Relaxed structures: Ni2VPO7

In Ni2VPO7, one Ni atom in 6 was replaced by Cr, Pd or Au. All runs used one cell of 33 atoms, in which the atoms and the lattice relaxed.

Cr substituting for Ni in Ni2VPO7 (Cm), 1 in 6, spin-polarized, relaxed in HSE06:
33
Lattice="5.3835 0.0557 4.5035 4.2809 -4.2215 -4.6689 4.2748 4.0922 -4.5619" pbc="T T T"
O 8.792 -0.192 -7.728
O 11.088 -0.222 -6.846
P 9.605 -0.18 -6.424
O 6.968 -0.05 -5.772
O 9.31 -1.431 -5.602
O 9.413 1.098 -5.593
Ni 4.412 -2.838 -4.651
Ni 7.416 -1.692 -4.653
Cr 7.554 1.495 -4.699
Ni 3.936 2.301 -4.183
O 5.795 1.546 -3.956
O 5.525 -1.458 -3.816
O 11.697 -1.395 -3.694
O 8.747 2.642 -3.612
O 7.677 0.012 -3.215
V 5.534 0.035 -2.92
V 11.624 0.023 -2.821
O 3.725 0.647 -2.837
O 9.94 0.222 -2.375
P 2.492 0.081 -2.067
P 8.494 0.04 -1.874
O 2.853 -1.242 -1.44
O 5.773 -0.027 -1.205
O 8.339 -1.276 -1.145
O 2.054 1.134 -1.035
O 8.156 1.263 -1.032
Ni 6.464 -1.509 -0.11
Ni 6.265 1.451 0.01
O 7.724 -2.794 0.768
O 4.434 1.317 1.107
O 6.793 -0.045 1.341
V 4.238 -0.108 1.958
O 4.986 -0.174 3.468

Cr substituting for Ni in Ni2VPO7 (Cm), 1 in 6, spin-polarized, relaxed in PBEsol:
33
Lattice="5.2332 0.0645 4.5284 4.1582 -4.1271 -4.6996 4.1889 4.0656 -4.6171" pbc="T T T"
O 8.451 -0.121 -7.777
P 9.39 -0.151 -6.524
O 9.107 -1.452 -5.76
O 6.766 -0.044 -5.742
O 9.184 1.105 -5.635
Ni 4.217 -2.715 -4.709
Ni 7.264 -1.636 -4.696
Cr 7.377 1.473 -4.729
O 5.624 1.571 -3.925
O 11.313 -1.327 -3.775
O 8.511 -2.736 -3.663
O 5.349 -1.411 -3.721
O 8.559 2.612 -3.707
O 7.469 0.064 -3.227
V 5.376 0.081 -2.927
V 11.468 0.116 -2.892
O 3.583 0.64 -2.858
O 9.758 0.47 -2.469
O 6.667 4.009 -2.349
P 2.36 0.089 -2.029
P 8.375 0.109 -1.913
O 2.718 -1.246 -1.409
O 8.322 -1.24 -1.224
O 5.616 -0.093 -1.225
O 1.957 1.18 -1.011
O 7.923 1.289 -1.027
Ni 6.221 -1.543 -0.108
Ni 6.094 1.417 -0.021
Ni 9.012 2.413 0.268
O 7.589 -2.628 0.704
O 6.484 -0.029 1.403
V 4.256 -0.073 1.932
O 4.854 -0.172 3.551

Cr substituting for Ni in Ni2VPO7 (Cm), 1 in 6, spin-polarized, relaxed in r2SCAN:
33
Lattice="5.29 0.0612 4.5504 4.1842 -4.198 -4.6961 4.1847 4.0723 -4.5852" pbc="T T T"
O 8.522 -0.19 -7.744
P 9.431 -0.195 -6.485
O 9.13 -1.45 -5.665
O 6.819 -0.068 -5.739
O 9.274 1.084 -5.644
Ni 4.245 -2.788 -4.685
Ni 7.263 -1.681 -4.651
Cr 7.411 1.483 -4.702
O 5.659 1.556 -3.95
O 5.386 -1.469 -3.793
O 11.43 -1.386 -3.719
O 8.55 -2.838 -3.587
O 8.65 2.584 -3.646
O 7.534 0.008 -3.212
V 5.407 0.034 -2.909
O 3.592 0.647 -2.857
V 11.499 0.04 -2.816
O 9.796 0.285 -2.373
O 6.691 3.935 -2.308
P 2.385 0.089 -2.043
P 8.366 0.054 -1.875
O 2.757 -1.232 -1.419
O 5.636 -0.034 -1.176
O 8.219 -1.271 -1.147
O 1.965 1.161 -1.018
O 7.985 1.266 -1.022
Ni 6.326 -1.519 -0.108
Ni 6.135 1.447 0.016
Ni 9.115 2.356 0.33
O 7.628 -2.709 0.783
O 6.559 -0.038 1.425
V 4.269 -0.111 1.954
O 4.879 -0.175 3.551

Pd substituting for Ni in Ni2VPO7 (Cm), 1 in 6, spin-polarized, relaxed in HSE06 (doubtful: a missing or small moment may come from starting with too little spin, or none):
33
Lattice="5.3306 0.0077 4.5878 4.182 -4.1982 -4.6483 4.2077 4.2425 -4.6648" pbc="T T T"
O 8.622 0.038 -7.83
P 9.607 -0.063 -6.638
O 6.833 0.105 -5.797
O 9.651 1.245 -5.844
O 9.291 -1.242 -5.715
O 5.904 2.98 -5.634
Pd 7.706 1.628 -4.892
Ni 4.238 -2.621 -4.651
Ni 7.317 -1.488 -4.644
O 8.551 -2.756 -3.657
O 5.48 -1.409 -3.714
O 11.743 -1.295 -3.711
O 5.103 1.371 -3.572
O 7.493 0.007 -3.11
V 11.59 0.127 -2.835
V 5.233 -0.022 -2.745
O 6.786 3.904 -2.682
O 9.851 0.171 -2.528
O 3.505 -0.299 -2.306
P 8.44 0.095 -1.895
P 2.081 -0.043 -1.812
O 5.803 0.074 -1.128
O 8.21 1.376 -1.087
O 8.349 -1.158 -1.02
O 1.964 1.268 -1.029
Ni 6.492 -1.457 -0.063
Ni 6.35 1.624 -0.05
Ni 9.45 2.737 -0.058
O 4.639 -1.428 0.841
O 7.666 -2.732 0.943
O 6.552 0.061 1.473
V 4.317 -0.011 1.796
O 4.714 0.086 3.438

Pd substituting for Ni in Ni2VPO7 (Cm), 1 in 6, spin-polarized, relaxed in PBEsol (doubtful: a missing or small moment may come from starting with too little spin, or none):
33
Lattice="5.2815 -0.0788 4.6823 4.0868 -4.176 -4.6005 4.0134 4.1711 -4.6605" pbc="T T T"
O 8.269 -0.054 -7.754
P 9.248 -0.141 -6.528
O 8.99 -1.377 -5.651
O 6.592 -0.067 -5.691
O 9.195 1.179 -5.707
O 5.892 -2.809 -5.648
Pd 7.372 1.454 -4.753
Ni 4.066 -2.626 -4.59
Ni 7.129 -1.566 -4.553
O 5.431 1.417 -3.687
O 8.416 -2.762 -3.592
O 5.287 -1.475 -3.6
O 7.285 -0.24 -2.927
V 11.409 -0.052 -2.707
V 5.211 -0.001 -2.718
O 6.524 3.93 -2.619
O 3.421 0.064 -2.458
O 9.646 -0.022 -2.436
P 2.003 0.073 -1.87
P 8.272 -0.076 -1.748
O 1.684 -1.192 -1.081
O 5.618 -0.051 -1.019
O 8.044 1.246 -0.983
O 8.182 -1.308 -0.823
Ni 6.17 1.491 0.022
Ni 9.279 2.591 0.002
Ni 6.336 -1.532 0.081
O 4.539 -1.548 0.998
O 7.417 2.701 0.958
O 7.56 -2.763 1.074
O 6.392 0.032 1.5
V 4.281 -0.056 1.88
O 4.656 -0.005 3.566

Pd substituting for Ni in Ni2VPO7 (Cm), 1 in 6, spin-polarized, relaxed in r2SCAN (doubtful: a missing or small moment may come from starting with too little spin, or none):
33
Lattice="5.2942 0.0182 4.5983 4.1439 -4.1701 -4.6577 4.1772 4.2103 -4.6637" pbc="T T T"
O 8.518 0.045 -7.818
P 9.537 -0.065 -6.646
O 6.75 0.088 -5.771
O 9.208 -1.241 -5.719
O 5.835 2.928 -5.623
Pd 7.642 1.616 -4.895
Ni 4.195 -2.597 -4.66
Ni 7.266 -1.479 -4.654
O 8.503 -2.693 -3.661
O 5.454 -1.435 -3.719
O 11.654 -1.305 -3.717
O 5.021 1.38 -3.575
O 7.402 0.021 -3.104
V 11.533 0.143 -2.837
V 5.218 -0.027 -2.744
O 6.727 3.849 -2.724
O 9.768 0.21 -2.574
O 3.484 -0.357 -2.298
P 8.38 0.122 -1.905
P 2.071 -0.064 -1.803
O 5.438 -2.966 -1.189
O 5.756 0.084 -1.095
O 8.134 1.405 -1.099
O 8.305 -1.133 -1.025
O 1.964 1.253 -1.025
Ni 6.456 -1.434 -0.059
Ni 6.287 1.622 -0.026
Ni 9.352 2.731 -0.043
O 4.637 -1.442 0.847
O 7.638 -2.657 0.934
O 6.5 0.064 1.489
V 4.303 -0.003 1.803
O 4.663 0.105 3.473

Au substituting for Ni in Ni2VPO7 (Cm), 1 in 6, spin-polarized, relaxed in HSE06:
33
Lattice="5.3876 0.0245 4.572 4.2265 -4.2024 -4.6477 4.2734 4.2568 -4.656" pbc="T T T"
O 8.81 0.056 -7.844
P 9.782 -0.059 -6.649
O 6.885 0.064 -5.827
O 9.432 -1.218 -5.715
O 5.958 3.013 -5.654
Au 7.803 1.7 -4.947
Ni 4.281 -2.632 -4.616
Ni 7.366 -1.486 -4.619
O 8.613 -2.76 -3.665
O 5.511 -1.39 -3.703
O 11.894 -1.261 -3.741
O 5.14 1.38 -3.57
O 7.553 -0.021 -3.096
V 11.65 0.135 -2.851
V 5.273 -0.008 -2.732
O 6.921 3.86 -2.676
O 9.917 0.163 -2.558
O 3.544 -0.274 -2.264
P 8.513 0.097 -1.897
P 2.103 -0.01 -1.815
O 5.598 -3 -1.211
O 5.872 0.092 -1.126
O 8.3 1.391 -1.106
O 8.444 -1.142 -1
O 1.979 1.285 -1.011
Ni 6.593 -1.435 -0.063
Ni 6.445 1.651 -0.073
Ni 9.564 2.783 -0.06
O 4.768 -1.413 0.86
O 7.741 -2.733 0.956
O 6.659 0.125 1.444
V 4.371 -0.004 1.793
O 4.776 0.119 3.431

Au substituting for Ni in Ni2VPO7 (Cm), 1 in 6, spin-polarized, relaxed in PBEsol:
33
Lattice="5.2641 0.0268 4.6056 4.1181 -4.1507 -4.6703 4.1588 4.1872 -4.6675" pbc="T T T"
O 8.472 0.058 -7.825
P 9.545 -0.054 -6.674
O 6.66 0.012 -5.782
O 9.179 -1.211 -5.72
O 5.718 2.878 -5.664
Au 7.6 1.615 -4.917
Ni 7.202 -1.474 -4.65
Ni 4.153 -2.602 -4.647
O 8.451 -2.665 -3.701
O 5.393 -1.425 -3.744
O 4.898 1.381 -3.559
O 7.305 -0.016 -3.078
V 11.463 0.145 -2.853
O 6.722 3.754 -2.79
V 5.193 -0.022 -2.737
O 9.689 0.219 -2.623
O 3.473 -0.402 -2.227
P 8.324 0.127 -1.899
P 2.047 -0.067 -1.789
O 5.564 -2.91 -1.263
O 5.732 0.101 -1.07
O 8.072 1.433 -1.114
O 8.28 -1.123 -1.001
O 1.94 1.242 -0.985
Ni 6.457 -1.392 -0.051
Ni 6.24 1.627 -0.027
Ni 9.266 2.74 -0.032
O 7.617 -2.606 0.934
O 4.704 -1.446 0.869
O 7.469 2.859 0.907
O 6.484 0.113 1.479
V 4.316 0.001 1.798
O 4.623 0.131 3.491

Au substituting for Ni in Ni2VPO7 (Cm), 1 in 6, spin-polarized, relaxed in r2SCAN:
33
Lattice="5.3282 0.0231 4.6033 4.1613 -4.1804 -4.6564 4.2007 4.2213 -4.6588" pbc="T T T"
O 8.599 0.052 -7.814
P 9.627 -0.068 -6.65
O 6.738 0.041 -5.788
O 9.265 -1.223 -5.705
O 5.819 2.955 -5.66
Au 7.669 1.673 -4.92
Ni 4.206 -2.613 -4.631
Ni 7.282 -1.487 -4.633
O 8.525 -2.712 -3.665
O 5.453 -1.426 -3.707
O 11.727 -1.297 -3.729
O 5.037 1.385 -3.57
O 7.417 -0.021 -3.073
V 11.55 0.135 -2.836
V 5.241 -0.019 -2.73
O 6.79 3.796 -2.731
O 9.788 0.191 -2.598
O 3.499 -0.333 -2.262
P 8.412 0.111 -1.892
P 2.073 -0.033 -1.81
O 5.573 -2.975 -1.218
O 5.787 0.086 -1.083
O 8.18 1.405 -1.101
O 8.362 -1.131 -0.994
O 1.959 1.265 -1.004
Ni 6.52 -1.428 -0.048
Ni 6.322 1.637 -0.029
Ni 9.401 2.749 -0.03
O 4.737 -1.443 0.891
O 7.684 -2.663 0.966
O 6.561 0.118 1.48
V 4.337 -0.004 1.812
O 4.684 0.124 3.482
